Relaxed structures: MnNi2Sb

A uniaxial stress strained MnNi2Sb along [001]. Positive strain is tensile. The atoms and the rest of the lattice relaxed, so that the only stress is the imposed one.

MnNi2Sb (Fm-3m), -1% uniaxial strain along [001], spin-polarized, relaxed in PBEsol (VASP):
{"group": "I4/mmm", "cell": {"a": 4.244, "c": 5.911}, "sites": [["Mn", "2a", 0, 0, 0], ["Ni", "4d", 0, 0.5, 0.25], ["Sb", "2b", 0, 0, 0.5]]}

MnNi2Sb (Fm-3m), +1% uniaxial strain along [001], spin-polarized, relaxed in PBEsol (VASP):
{"group": "I4/mmm", "cell": {"a": 4.2, "c": 6.03}, "sites": [["Mn", "2a", 0, 0, 0], ["Ni", "4d", 0, 0.5, 0.25], ["Sb", "2b", 0, 0, 0.5]]}

MnNi2Sb (Fm-3m), +2% uniaxial strain along [001], spin-polarized, relaxed in PBEsol (VASP):
{"group": "I4/mmm", "cell": {"a": 4.179, "c": 6.09}, "sites": [["Mn", "2a", 0, 0, 0], ["Ni", "4d", 0, 0.5, 0.25], ["Sb", "2b", 0, 0, 0.5]]}

MnNi2Sb (Fm-3m), +2% uniaxial strain along [001], other dimensions held, spin-polarized, relaxed in PBEsol (VASP):
{"group": "I4/mmm", "cell": {"a": 4.222, "c": 6.09}, "sites": [["Mn", "2a", 0, 0, 0], ["Ni", "4d", 0, 0.5, 0.25], ["Sb", "2b", 0, 0, 0.5]]}
